Relaxed structures from a DFT study of interstitial H in Si2CN4 (Aea2)

They can include metastable forms and reference structures, such as a clean host or a free molecule. Learned potentials proposed many of the starting structures, and made any amorphous part.

A periodic cell (C12HN48Si24, charge +1), relaxed in r2SCAN:
85
Lattice="10.9346 0 0 5.4673 -6.963 -7.2743 5.4673 6.963 -7.2743" pbc="T T T"
C 10.933 0.005 -14.347
C 16.354 0.033 -14.295
N 19.454 -1.099 -12.022
C 13.642 0.021 -11.879
C 19.075 0.007 -11.905
N 13.73 -1.181 -11.847
N 13.553 1.223 -11.843
N 18.57 1.143 -11.664
H 17.831 1.018 -10.881
Si 13.131 -4.156 -9.693
Si 7.668 -4.08 -9.702
Si 10.416 -2.807 -9.696
Si 15.837 -2.787 -9.684
N 16.73 1.197 -9.688
Si 11.44 2.829 -9.704
Si 16.925 2.911 -9.705
Si 14.161 4.145 -9.691
Si 8.731 4.186 -9.709
N 10.815 -1.185 -9.463
C 10.917 0.016 -9.479
C 16.382 0.04 -9.502
N 16.119 -1.12 -9.358
N 10.999 1.219 -9.445
N 17.087 -3.725 -8.954
N 8.89 -3.126 -8.952
N 12.962 3.146 -8.953
N 10.242 3.833 -8.956
N 11.613 -3.793 -8.948
N 14.337 -3.171 -8.944
N 7.499 3.239 -8.948
N 15.678 3.767 -8.939
Si 5.999 -4.128 -7.284
Si 11.429 -4.13 -7.271
Si 8.72 -2.782 -7.273
Si 14.183 -2.829 -7.269
Si 13.118 2.8 -7.276
Si 7.679 2.854 -7.276
Si 15.872 4.144 -7.275
Si 10.401 4.175 -7.276
N 5.618 -5.762 -7.052
C 8.192 0.03 -7.057
N 8.072 1.229 -7.068
N 10.983 -5.728 -6.969
N 8.302 -1.17 -6.999
N 13.742 -1.227 -6.962
C 13.615 -0.027 -7.014
N 13.484 1.172 -7.005
N 5.297 5.773 -7.027
N 10.793 5.795 -6.994
N 7.517 -3.783 -6.533
N 12.981 -3.848 -6.53
N 15.708 -3.167 -6.534
N 10.251 -3.101 -6.529
N 6.154 3.175 -6.529
N 11.612 3.194 -6.525
N 8.885 3.828 -6.522
N 14.354 3.77 -6.535
Si 7.677 -4.126 -4.852
Si 13.09 -4.064 -4.852
Si 4.942 -2.824 -4.86
Si 10.368 -2.72 -4.855
Si 6.008 2.806 -4.853
Si 14.239 4.118 -4.878
Si 11.452 2.899 -4.84
Si 8.702 4.176 -4.845
N 5.26 -1.195 -4.575
N 10.673 -1.085 -4.592
C 5.444 -0.005 -4.613
C 10.908 0.096 -4.58
N 5.616 1.188 -4.592
N 11.141 1.278 -4.502
N 6.154 -3.788 -4.108
N 11.614 -3.653 -4.095
N 3.434 -3.226 -4.1
N 8.872 -3.13 -4.1
N 7.519 3.157 -4.098
N 12.962 3.315 -4.091
N 4.79 3.793 -4.105
N 10.237 3.88 -4.097
N 2.887 -1.142 -2.269
C 2.731 0.054 -2.275
C 8.179 -0.011 -2.154
N 2.573 1.249 -2.237
N 8.325 -1.207 -2.094
N 8.032 1.185 -2.141

A periodic cell (C12HN48Si24, charge +1), relaxed in r2SCAN:
85
Lattice="10.9346 0 0 5.4673 -6.963 -7.2743 5.4673 6.963 -7.2743" pbc="T T T"
C 21.74 0.026 -14.462
C 16.411 -0.018 -14.283
N 13.749 -1.278 -11.902
C 13.63 -0.08 -11.886
C 19.163 0.029 -11.854
N 19.008 1.224 -11.867
N 19.327 -1.166 -11.791
N 13.483 1.117 -11.822
Si 7.682 -4.143 -9.703
Si 13.199 -4.145 -9.663
Si 10.446 -2.836 -9.669
Si 15.885 -2.74 -9.723
Si 11.483 2.8 -9.676
Si 16.945 2.869 -9.704
Si 8.755 4.148 -9.684
Si 14.202 4.154 -9.721
N 16.231 -1.114 -9.496
C 16.359 0.083 -9.484
N 10.815 -1.217 -9.355
C 10.989 -0.024 -9.395
N 11.164 1.17 -9.369
N 16.475 1.28 -9.411
N 17.12 -3.677 -8.961
N 15.738 3.877 -8.95
N 11.662 -3.838 -8.947
N 8.923 -3.222 -8.948
N 14.382 -3.107 -8.938
N 7.528 3.174 -8.945
N 13.003 3.207 -8.941
N 10.266 3.777 -8.939
H 15.232 -5.588 -8.01
N 16.107 -5.697 -7.413
Si 11.49 -4.166 -7.263
Si 5.983 -4.042 -7.313
Si 8.728 -2.891 -7.274
Si 14.2 -2.75 -7.258
Si 7.69 2.755 -7.283
Si 13.183 2.868 -7.263
Si 10.42 4.122 -7.261
Si 15.907 4.111 -7.261
N 7.985 1.104 -7.065
N 11.175 -5.797 -6.973
N 8.241 -1.297 -6.977
N 13.833 -1.134 -6.972
C 8.123 -0.095 -7.049
C 13.735 0.068 -7.011
N 13.645 1.269 -6.987
N 5.386 5.826 -7.006
N 10.711 5.763 -6.983
N 7.504 -3.928 -6.541
N 13.002 -3.759 -6.524
N 10.247 -3.21 -6.526
N 15.731 -3.117 -6.51
N 6.185 3.172 -6.505
N 11.666 3.187 -6.519
N 8.918 3.692 -6.522
N 14.388 3.877 -6.514
Si 10.401 -2.822 -4.862
Si 8.746 4.076 -4.857
Si 7.672 -4.221 -4.835
Si 13.161 -4.11 -4.844
Si 4.969 -2.817 -4.816
Si 6.014 2.8 -4.818
Si 11.495 2.821 -4.849
Si 14.232 4.178 -4.816
N 10.704 -1.18 -4.619
C 5.486 -0.012 -4.58
C 10.92 0.007 -4.635
N 5.574 1.191 -4.569
N 11.122 1.195 -4.587
N 5.398 -1.213 -4.526
N 6.16 -3.843 -4.093
N 11.645 -3.746 -4.1
N 8.891 -3.223 -4.109
N 3.441 -3.147 -4.09
N 7.556 3.084 -4.081
N 13.019 3.17 -4.105
N 4.825 3.818 -4.085
N 10.274 3.8 -4.105
N 8.334 -1.153 -2.292
C 2.687 -0.006 -2.16
C 8.278 0.036 -2.167
N 2.912 -1.19 -2.132
N 2.433 1.174 -2.113
N 8.291 1.243 -1.943

A periodic cell (C12HN48Si24, charge -1), relaxed in r2SCAN:
85
Lattice="10.9346 0 0 5.4673 -6.963 -7.2743 5.4673 6.963 -7.2743" pbc="T T T"
C 10.938 0.012 -14.314
C 16.417 -0.007 -14.319
N 13.831 -1.205 -11.852
N 19.271 -1.228 -11.851
C 13.679 -0.008 -11.899
C 19.116 -0.033 -11.895
N 13.528 1.188 -11.889
N 18.944 1.159 -11.88
Si 7.696 -4.169 -9.697
Si 13.161 -4.16 -9.711
Si 10.431 -2.824 -9.712
Si 15.891 -2.826 -9.701
Si 11.484 2.822 -9.723
Si 16.952 2.819 -9.699
Si 8.757 4.131 -9.713
Si 14.212 4.133 -9.703
C 10.946 -0.004 -9.463
C 16.411 0 -9.468
N 11.096 1.192 -9.473
N 10.791 -1.198 -9.391
N 16.268 -1.197 -9.444
N 16.55 1.197 -9.438
N 11.648 -3.793 -8.954
N 17.113 -3.789 -8.954
N 8.916 -3.195 -8.955
N 14.378 -3.19 -8.96
N 7.536 3.16 -8.955
N 13.002 3.156 -8.953
N 15.732 3.796 -8.953
N 10.271 3.778 -8.95
Si 11.491 -4.151 -7.28
Si 6.007 -4.128 -7.27
Si 8.757 -2.823 -7.283
Si 14.219 -2.823 -7.28
Si 7.679 2.823 -7.272
Si 13.159 2.801 -7.273
Si 10.419 4.135 -7.277
Si 15.893 4.141 -7.267
N 13.75 -1.216 -7.086
C 13.649 -0.017 -7.059
N 5.649 -5.759 -6.994
N 11.095 -5.774 -7.018
N 8.404 -1.192 -7.033
C 8.227 0.001 -7.049
N 8.061 1.194 -7.01
N 13.507 1.179 -7.006
N 5.286 5.784 -7.028
N 10.801 5.76 -7.007
N 7.534 -3.779 -6.531
N 13.006 -3.808 -6.529
N 10.272 -3.182 -6.528
N 15.729 -3.161 -6.534
N 6.18 3.193 -6.524
N 11.641 3.171 -6.528
N 8.908 3.783 -6.523
N 14.372 3.78 -6.53
Si 13.169 -4.16 -4.85
Si 7.675 -4.141 -4.853
Si 10.427 -2.83 -4.851
Si 11.49 2.814 -4.851
Si 4.957 -2.703 -4.849
Si 5.983 2.72 -4.845
Si 8.74 4.126 -4.844
Si 14.232 4.119 -4.845
N 10.78 -1.198 -4.584
N 5.092 -1.094 -4.646
C 5.86 -0.04 -4.595
C 10.94 -0.004 -4.616
N 5.421 1.194 -4.64
N 11.087 1.192 -4.586
H 6.955 -0.2 -4.49
N 6.172 -3.765 -4.113
N 11.647 -3.791 -4.103
N 3.453 -3.227 -4.094
N 8.913 -3.191 -4.104
N 7.538 3.142 -4.109
N 13.007 3.149 -4.099
N 4.823 3.825 -4.111
N 10.274 3.79 -4.106
N 8.332 -1.213 -2.171
C 2.742 -0.022 -2.184
C 8.217 -0.012 -2.17
N 2.885 -1.218 -2.142
N 2.567 1.17 -2.131
N 8.093 1.186 -2.111

A periodic cell (C12HN48Si24, charge -1), relaxed in r2SCAN:
85
Lattice="10.9346 0 0 5.4673 -6.963 -7.2743 5.4673 6.963 -7.2743" pbc="T T T"
C 10.921 -0.017 -14.297
C 16.343 0.044 -14.342
N 13.828 -1.166 -11.865
N 19.249 -1.224 -11.919
C 13.672 0.029 -11.875
C 19.09 -0.029 -11.902
N 13.517 1.224 -11.831
N 18.923 1.163 -11.828
Si 7.658 -4.162 -9.696
Si 13.136 -4.115 -9.686
Si 10.38 -2.799 -9.697
Si 15.861 -2.827 -9.687
Si 11.459 2.833 -9.711
Si 16.919 2.809 -9.701
Si 8.716 4.122 -9.704
Si 14.185 4.151 -9.683
N 11.018 1.216 -9.564
C 10.87 0.024 -9.51
C 16.407 -0.012 -9.454
N 10.668 -1.163 -9.439
N 16.295 -1.211 -9.422
N 16.533 1.188 -9.429
N 11.612 -3.752 -8.95
N 12.961 3.189 -8.956
N 10.234 3.793 -8.953
N 17.077 -3.815 -8.948
N 8.871 -3.191 -8.945
N 14.359 -3.177 -8.938
N 7.503 3.155 -8.946
N 15.708 3.781 -8.949
Si 5.979 -4.149 -7.264
Si 11.464 -4.108 -7.27
Si 8.72 -2.819 -7.272
Si 14.157 -2.719 -7.26
Si 13.111 2.705 -7.28
Si 7.672 2.819 -7.266
Si 15.846 4.117 -7.266
Si 10.397 4.168 -7.28
N 13.612 -1.192 -7.082
N 13.187 1.082 -7.14
N 10.71 5.813 -7.062
N 5.62 -5.785 -6.988
N 11.025 -5.724 -7.017
N 8.299 -1.201 -7.012
C 8.189 0 -7.037
N 8.068 1.199 -6.998
N 5.289 5.751 -6.997
C 13.966 0.057 -6.922
H 14.998 0.261 -6.575
N 7.509 -3.797 -6.526
N 12.989 -3.822 -6.53
N 15.709 -3.166 -6.529
N 10.241 -3.14 -6.521
N 6.151 3.163 -6.522
N 11.617 3.243 -6.518
N 14.346 3.722 -6.53
N 8.877 3.807 -6.523
Si 13.123 -4.166 -4.861
Si 4.912 -2.81 -4.861
Si 11.451 2.834 -4.867
Si 14.182 4.111 -4.873
Si 7.668 -4.118 -4.843
Si 10.405 -2.79 -4.844
Si 5.997 2.827 -4.837
Si 8.73 4.167 -4.844
N 5.239 -1.175 -4.55
C 5.455 0.01 -4.574
C 10.922 0.022 -4.618
N 11.013 1.223 -4.596
N 10.804 -1.178 -4.546
N 5.671 1.196 -4.533
N 11.609 -3.789 -4.103
N 6.155 -3.743 -4.108
N 3.411 -3.21 -4.1
N 8.882 -3.14 -4.097
N 7.508 3.206 -4.093
N 12.971 3.156 -4.096
N 4.764 3.787 -4.1
N 10.246 3.812 -4.099
N 2.839 -1.22 -2.172
C 2.71 -0.022 -2.2
C 8.19 0.014 -2.18
N 2.579 1.176 -2.166
N 7.993 1.203 -2.17
N 8.383 -1.176 -2.133

A periodic cell (C12HN48Si24, charge -1), relaxed in r2SCAN:
85
Lattice="10.9346 0 0 5.4673 -6.963 -7.2743 5.4673 6.963 -7.2743" pbc="T T T"
C 16.462 -0.009 -14.372
C 10.911 -0.003 -14.329
H 15.027 0.123 -12.485
C 14.025 0.014 -12.036
N 19.275 -1.209 -11.864
C 19.133 -0.012 -11.899
N 18.98 1.183 -11.875
N 13.608 -1.204 -11.756
N 13.344 1.104 -11.797
Si 7.673 -4.153 -9.702
Si 13.145 -4.156 -9.718
Si 10.409 -2.808 -9.701
Si 15.873 -2.822 -9.711
Si 11.478 2.804 -9.723
Si 16.941 2.809 -9.7
Si 8.746 4.128 -9.704
Si 14.203 4.126 -9.717
C 10.919 0.004 -9.454
C 16.413 -0.011 -9.451
N 10.725 -1.185 -9.398
N 16.262 -1.205 -9.399
N 11.07 1.198 -9.41
N 16.577 1.183 -9.433
N 11.632 -3.778 -8.96
N 17.092 -3.796 -8.96
N 8.893 -3.189 -8.953
N 14.365 -3.199 -8.954
N 7.523 3.168 -8.953
N 10.257 3.772 -8.96
N 15.72 3.775 -8.955
N 12.984 3.173 -8.95
Si 6.008 -4.153 -7.278
Si 11.473 -4.142 -7.286
Si 8.722 -2.837 -7.271
Si 14.211 -2.83 -7.283
Si 7.693 2.83 -7.267
Si 13.137 2.81 -7.279
Si 10.41 4.136 -7.286
Si 15.878 4.137 -7.278
C 13.667 -0.012 -7.051
N 10.878 5.755 -7.104
N 5.573 -5.768 -7.048
N 11.116 -5.773 -7.03
N 8.35 -1.201 -7.012
N 13.822 -1.207 -7.022
C 8.211 -0.003 -7.041
N 8.069 1.196 -7.012
N 13.51 1.183 -7.012
N 5.286 5.766 -7.028
N 7.518 -3.815 -6.53
N 12.989 -3.792 -6.532
N 10.251 -3.182 -6.533
N 15.726 -3.175 -6.531
N 6.165 3.173 -6.53
N 11.623 3.164 -6.527
N 8.898 3.815 -6.529
N 14.362 3.772 -6.528
Si 13.143 -4.15 -4.856
Si 4.953 -2.824 -4.851
Si 10.398 -2.834 -4.851
Si 14.206 4.131 -4.853
Si 7.692 -4.271 -4.842
Si 6.017 2.823 -4.849
Si 11.454 2.822 -4.848
Si 8.7 4.244 -4.832
N 5.27 -1.182 -4.603
N 10.801 -1.204 -4.606
C 5.432 0.011 -4.629
C 10.939 -0.006 -4.618
N 5.576 1.208 -4.596
N 11.079 1.192 -4.57
N 6.171 -3.763 -4.106
N 11.63 -3.796 -4.103
N 3.427 -3.187 -4.108
N 8.891 -3.19 -4.111
N 7.545 3.115 -4.122
N 12.987 3.16 -4.107
N 4.79 3.795 -4.103
N 10.255 3.807 -4.11
N 2.9 -1.207 -2.17
N 8.379 -1.205 -2.168
C 2.739 -0.013 -2.199
C 8.2 -0.013 -2.179
N 2.578 1.181 -2.171
N 8.017 1.178 -2.122

A periodic cell (C12HN48Si24, charge +1), relaxed in HSE06:
85
Lattice="10.9346 0 0 5.4673 -6.963 -7.2743 5.4673 6.963 -7.2743" pbc="T T T"
C 10.935 0.022 -14.289
C 16.398 0.013 -14.293
N 13.815 -1.217 -11.857
N 19.334 -1.155 -11.852
C 13.673 -0.035 -11.894
C 19.178 0.032 -11.884
N 13.514 1.159 -11.872
N 19.052 1.229 -11.862
H 11.097 2.105 -11.725
Si 13.136 -4.151 -9.691
Si 7.658 -4.134 -9.705
Si 10.398 -2.848 -9.704
Si 15.863 -2.813 -9.705
Si 16.928 2.813 -9.706
Si 8.719 4.173 -9.695
Si 14.197 4.158 -9.691
Si 11.444 2.785 -9.607
N 10.799 -1.214 -9.456
N 16.261 -1.192 -9.458
C 10.927 -0.029 -9.46
C 16.411 -0.003 -9.478
N 11.053 1.17 -9.438
N 16.562 1.187 -9.448
N 8.88 -3.171 -8.953
N 14.343 -3.156 -8.953
N 7.507 3.193 -8.959
N 12.968 3.185 -8.958
N 10.242 3.798 -8.95
N 15.705 3.776 -8.955
N 11.614 -3.804 -8.948
N 17.073 -3.794 -8.948
Si 5.986 -4.142 -7.277
Si 11.456 -4.142 -7.267
Si 8.725 -2.797 -7.283
Si 14.181 -2.79 -7.281
Si 7.664 2.822 -7.285
Si 13.145 2.84 -7.267
Si 10.397 4.166 -7.264
Si 15.872 4.161 -7.285
C 8.188 0.009 -7.052
N 5.335 5.799 -7.075
N 11.089 -5.763 -6.971
N 8.333 -1.181 -7.018
N 13.848 -1.162 -6.974
C 13.685 0.026 -7.034
N 8.041 1.197 -7.032
N 13.528 1.213 -7.04
N 10.772 5.788 -7.011
N 5.601 -5.747 -6.884
N 7.508 -3.779 -6.53
N 12.97 -3.759 -6.526
N 10.231 -3.171 -6.524
N 15.708 -3.149 -6.53
N 6.148 3.186 -6.53
N 11.621 3.189 -6.534
N 8.883 3.782 -6.528
N 14.355 3.822 -6.527
Si 7.75 -4.19 -4.894
Si 13.131 -4.126 -4.855
Si 10.395 -2.799 -4.852
Si 4.897 -2.745 -4.878
Si 5.991 2.799 -4.862
Si 11.463 2.821 -4.856
Si 8.721 4.111 -4.85
Si 14.196 4.167 -4.846
N 10.753 -1.18 -4.57
C 5.571 -0.048 -4.582
C 10.931 0.005 -4.614
N 5.625 1.141 -4.638
N 11.112 1.189 -4.605
N 5.54 -1.258 -4.472
N 6.068 -3.975 -4.152
N 11.611 -3.78 -4.108
N 8.859 -3.17 -4.099
N 3.416 -3.129 -4.108
N 7.499 3.151 -4.099
N 12.967 3.21 -4.103
N 4.77 3.751 -4.103
N 10.232 3.767 -4.102
N 2.907 -1.167 -2.151
C 2.736 0.019 -2.189
C 8.21 0.002 -2.178
N 2.57 1.205 -2.174
N 8.07 1.192 -2.157
N 8.349 -1.189 -2.146

A periodic cell (C12HN48Si24, charge -1), relaxed in HSE06:
85
Lattice="10.9346 0 0 5.4673 -6.963 -7.2743 5.4673 6.963 -7.2743" pbc="T T T"
C 16.404 0 -14.315
C 13.681 0.01 -11.87
C 19.127 -0.011 -11.871
N 13.846 -1.178 -11.842
N 19.258 -1.201 -11.819
N 13.549 1.2 -11.826
N 18.958 1.176 -11.848
Si 7.673 -4.141 -9.689
Si 13.139 -4.142 -9.693
Si 10.402 -2.819 -9.692
Si 15.886 -2.829 -9.679
Si 11.475 2.818 -9.693
Si 16.922 2.832 -9.678
Si 8.738 4.142 -9.692
Si 14.202 4.142 -9.687
C 10.938 0 -9.473
C 16.404 0.002 -9.453
N 10.782 -1.188 -9.444
N 16.244 -1.187 -9.431
N 11.093 1.188 -9.439
N 16.562 1.192 -9.424
N 11.627 -3.776 -8.936
N 17.096 -3.803 -8.943
N 8.891 -3.171 -8.934
N 14.363 -3.187 -8.939
N 7.512 3.189 -8.94
N 12.985 3.17 -8.935
N 10.25 3.775 -8.937
N 15.715 3.808 -8.941
Si 5.983 -4.264 -7.252
Si 11.465 -4.142 -7.262
Si 8.717 -2.818 -7.257
Si 14.214 -2.835 -7.259
Si 7.662 2.833 -7.261
Si 13.156 2.816 -7.258
Si 10.408 4.141 -7.263
Si 15.892 4.261 -7.249
N 11.084 -5.774 -7.013
N 8.373 -1.176 -7.009
N 13.818 -1.204 -7.011
C 8.213 0.012 -7.04
C 13.661 -0.015 -7.038
N 8.06 1.202 -7.021
N 13.495 1.172 -7.016
N 10.788 5.773 -7.019
N 5.647 -5.819 -6.84
N 5.276 5.818 -6.828
N 7.508 -3.778 -6.515
N 12.98 -3.792 -6.512
N 10.245 -3.177 -6.516
N 15.727 -3.183 -6.528
N 6.15 3.179 -6.526
N 11.629 3.177 -6.516
N 8.894 3.791 -6.51
N 14.367 3.772 -6.514
Si 7.667 -4.151 -4.851
Si 4.942 -2.828 -4.86
Si 5.999 2.825 -4.857
Si 14.21 4.152 -4.852
Si 13.142 -4.159 -4.836
Si 10.403 -2.821 -4.838
Si 11.473 2.822 -4.838
Si 8.734 4.159 -4.834
N 5.287 -1.186 -4.599
N 10.781 -1.188 -4.592
C 5.471 -0.001 -4.62
C 10.937 0.001 -4.613
N 5.654 1.184 -4.587
N 11.091 1.19 -4.584
N 6.167 -3.761 -4.082
N 11.626 -3.781 -4.087
N 3.431 -3.194 -4.09
N 8.89 -3.177 -4.092
N 7.51 3.192 -4.091
N 12.987 3.178 -4.093
N 4.774 3.76 -4.081
N 10.251 3.783 -4.088
N 2.916 -1.186 -2.173
N 8.315 -1.194 -2.18
C 2.765 0.004 -2.2
C 8.178 -0.004 -2.198
N 2.622 1.193 -2.186
N 8.028 1.186 -2.175
H 10.999 -0.021 -1.263
C 10.954 -0.008 -0.158

A periodic cell (C12HN48Si24, net moment 1 μB), relaxed in HSE06:
85
Lattice="10.9346 0 0 5.4673 -6.963 -7.2743 5.4673 6.963 -7.2743" pbc="T T T"
C 16.407 -0.002 -14.312
N 13.85 -1.178 -11.854
C 13.669 0.006 -11.89
C 19.134 -0.006 -11.874
N 13.495 1.192 -11.872
N 18.994 1.186 -11.867
N 19.262 -1.196 -11.823
Si 7.683 -4.148 -9.694
Si 13.141 -4.138 -9.69
Si 10.407 -2.817 -9.688
Si 15.877 -2.811 -9.692
Si 11.472 2.815 -9.682
Si 16.928 2.828 -9.676
Si 8.735 4.138 -9.686
Si 14.205 4.15 -9.683
C 10.938 -0.001 -9.462
C 16.404 0.006 -9.452
N 10.776 -1.188 -9.434
N 16.264 -1.186 -9.431
N 11.1 1.187 -9.435
N 16.543 1.197 -9.421
N 11.629 -3.781 -8.936
N 17.095 -3.791 -8.943
N 8.893 -3.181 -8.934
N 14.365 -3.174 -8.938
N 7.515 3.178 -8.936
N 12.988 3.178 -8.936
N 10.25 3.782 -8.937
N 15.724 3.82 -8.935
Si 6.003 -4.133 -7.273
Si 11.467 -4.148 -7.262
Si 8.734 -2.813 -7.26
Si 14.2 -2.82 -7.261
Si 7.668 2.822 -7.258
Si 13.149 2.82 -7.258
Si 10.412 4.141 -7.261
Si 15.883 4.208 -7.245
N 5.612 -5.8 -7.071
N 11.092 -5.776 -7.009
N 8.363 -1.187 -6.999
N 13.848 -1.19 -7
C 8.204 0.003 -7.031
C 13.676 -0.003 -7.033
N 8.045 1.19 -7.013
N 13.504 1.183 -7.015
N 10.786 5.772 -7.018
N 5.259 5.811 -6.827
N 7.507 -3.779 -6.513
N 12.981 -3.785 -6.511
N 10.246 -3.182 -6.511
N 15.717 -3.194 -6.509
N 6.159 3.189 -6.514
N 11.629 3.173 -6.511
N 8.895 3.787 -6.514
N 14.36 3.786 -6.51
Si 13.144 -4.152 -4.835
Si 7.675 -4.138 -4.835
Si 4.943 -2.815 -4.834
Si 10.413 -2.824 -4.836
Si 5.996 2.827 -4.843
Si 11.466 2.815 -4.836
Si 8.733 4.152 -4.84
Si 14.198 4.152 -4.84
N 5.306 -1.185 -4.591
N 10.79 -1.194 -4.587
C 5.475 0.003 -4.615
C 10.941 -0.004 -4.61
N 5.644 1.189 -4.59
N 11.092 1.185 -4.573
N 6.16 -3.784 -4.084
N 11.629 -3.792 -4.083
N 3.429 -3.179 -4.088
N 8.898 -3.18 -4.085
N 7.51 3.193 -4.088
N 12.981 3.171 -4.09
N 4.772 3.778 -4.082
N 10.246 3.786 -4.089
N 2.9 -1.192 -2.156
N 8.346 -1.184 -2.167
C 2.753 -0.003 -2.189
C 8.188 0.004 -2.194
N 2.588 1.185 -2.166
N 8.043 1.194 -2.168
H 11.012 -0.065 -1.305
C 10.932 -0.073 -0.189

A periodic cell (C12HN48Si24, charge +1), relaxed in DD-RSH-CAM:
85
Lattice="10.9346 0 0 5.4673 -6.963 -7.2743 5.4673 6.963 -7.2743" pbc="T T T"
C 10.933 0.02 -14.312
C 16.397 0.011 -14.317
N 13.851 -1.203 -11.887
N 19.348 -1.153 -11.882
C 13.678 -0.033 -11.918
C 19.162 0.023 -11.906
N 13.489 1.15 -11.903
N 18.999 1.207 -11.887
H 11.116 2.141 -11.69
Si 13.136 -4.151 -9.681
Si 7.661 -4.137 -9.692
Si 10.401 -2.845 -9.687
Si 15.865 -2.812 -9.69
Si 16.929 2.816 -9.689
Si 8.723 4.168 -9.681
Si 14.2 4.154 -9.679
Si 11.451 2.785 -9.592
N 10.761 -1.197 -9.474
N 16.219 -1.176 -9.48
C 10.926 -0.025 -9.476
C 16.405 0.001 -9.497
N 11.089 1.163 -9.461
N 16.591 1.178 -9.474
N 11.63 -3.774 -8.924
N 17.091 -3.762 -8.926
N 8.893 -3.199 -8.932
N 14.357 -3.186 -8.932
N 7.5 3.212 -8.938
N 12.963 3.207 -8.932
N 10.235 3.773 -8.927
N 15.695 3.756 -8.929
Si 5.992 -4.138 -7.265
Si 11.456 -4.141 -7.254
Si 8.73 -2.8 -7.271
Si 14.183 -2.796 -7.27
Si 7.664 2.821 -7.271
Si 13.145 2.836 -7.25
Si 15.875 4.158 -7.268
Si 10.398 4.165 -7.249
C 8.19 0.007 -7.072
C 13.68 0.02 -7.057
N 8.006 1.184 -7.055
N 13.49 1.196 -7.062
N 16.232 5.807 -7.087
N 11.121 -5.776 -7.004
N 8.372 -1.171 -7.046
N 13.873 -1.156 -7.008
N 10.736 5.799 -7.037
N 5.634 -5.76 -6.929
N 7.502 -3.756 -6.507
N 12.961 -3.74 -6.507
N 10.222 -3.195 -6.499
N 15.698 -3.176 -6.509
N 6.163 3.21 -6.503
N 11.633 3.213 -6.51
N 8.897 3.754 -6.506
N 14.368 3.791 -6.506
Si 7.756 -4.19 -4.882
Si 4.89 -2.75 -4.866
Si 13.129 -4.13 -4.845
Si 10.402 -2.799 -4.837
Si 5.995 2.813 -4.842
Si 11.467 2.821 -4.841
Si 8.731 4.113 -4.837
Si 14.198 4.162 -4.834
N 10.719 -1.166 -4.6
C 5.551 -0.03 -4.601
C 10.93 0.008 -4.637
N 5.652 1.148 -4.65
N 11.141 1.178 -4.632
N 5.471 -1.231 -4.505
N 6.084 -3.951 -4.131
N 11.625 -3.756 -4.082
N 3.428 -3.168 -4.084
N 8.876 -3.193 -4.079
N 7.496 3.181 -4.08
N 12.964 3.224 -4.081
N 4.763 3.742 -4.079
N 10.231 3.749 -4.079
N 2.937 -1.16 -2.183
N 8.379 -1.181 -2.18
C 2.734 0.014 -2.211
C 8.204 -0.001 -2.203
N 2.534 1.188 -2.198
N 8.027 1.176 -2.186

A periodic cell (C12HN48Si24, charge -1), relaxed in DD-RSH-CAM:
85
Lattice="10.9346 0 0 5.4673 -6.963 -7.2743 5.4673 6.963 -7.2743" pbc="T T T"
C 16.404 0 -14.334
N 13.874 -1.168 -11.869
C 13.681 0.009 -11.891
C 19.128 -0.009 -11.891
N 13.522 1.188 -11.851
N 18.932 1.168 -11.874
N 19.286 -1.188 -11.845
Si 7.671 -4.142 -9.676
Si 13.14 -4.142 -9.679
Si 10.402 -2.819 -9.681
Si 15.885 -2.828 -9.668
Si 11.474 2.818 -9.681
Si 16.923 2.831 -9.666
Si 8.736 4.141 -9.678
Si 14.203 4.142 -9.675
N 10.754 -1.177 -9.467
N 16.217 -1.177 -9.455
C 10.938 0 -9.49
C 16.404 0.002 -9.472
N 11.121 1.177 -9.462
N 16.59 1.18 -9.448
N 11.636 -3.755 -8.917
N 17.105 -3.779 -8.923
N 8.901 -3.195 -8.915
N 14.372 -3.207 -8.919
N 7.503 3.208 -8.919
N 12.974 3.195 -8.914
N 10.239 3.754 -8.917
N 15.704 3.784 -8.921
Si 11.466 -4.142 -7.25
Si 10.407 4.141 -7.251
Si 5.985 -4.259 -7.241
Si 8.719 -2.82 -7.246
Si 14.214 -2.833 -7.247
Si 7.662 2.831 -7.248
Si 13.154 2.817 -7.245
Si 15.89 4.256 -7.237
C 8.213 0.009 -7.059
C 13.662 -0.012 -7.058
N 11.113 -5.784 -7.038
N 8.4 -1.168 -7.034
N 13.847 -1.19 -7.035
N 8.032 1.188 -7.045
N 13.469 1.164 -7.041
N 10.76 5.784 -7.043
N 5.669 -5.821 -6.866
N 5.255 5.82 -6.854
N 7.499 -3.755 -6.494
N 12.97 -3.768 -6.491
N 10.236 -3.199 -6.495
N 15.715 -3.2 -6.506
N 6.161 3.196 -6.504
N 11.637 3.199 -6.495
N 8.904 3.767 -6.489
N 14.375 3.751 -6.493
Si 13.142 -4.157 -4.824
Si 7.667 -4.149 -4.838
Si 4.941 -2.827 -4.846
Si 10.404 -2.822 -4.825
Si 5.999 2.824 -4.843
Si 11.473 2.821 -4.824
Si 8.733 4.158 -4.822
Si 14.209 4.151 -4.839
N 5.261 -1.175 -4.62
N 10.754 -1.178 -4.614
C 5.471 -0.001 -4.636
C 10.937 0 -4.63
N 5.68 1.173 -4.609
N 11.12 1.178 -4.607
N 11.637 -3.761 -4.067
N 6.175 -3.743 -4.063
N 3.44 -3.212 -4.068
N 8.9 -3.199 -4.072
N 7.501 3.211 -4.069
N 12.976 3.2 -4.072
N 4.765 3.742 -4.063
N 10.24 3.761 -4.068
N 2.939 -1.177 -2.195
N 8.35 -1.181 -2.203
C 2.759 0.002 -2.217
C 8.183 -0.002 -2.215
N 2.588 1.181 -2.209
N 8.005 1.177 -2.198
H 10.999 -0.022 -1.266
C 10.954 -0.008 -0.167
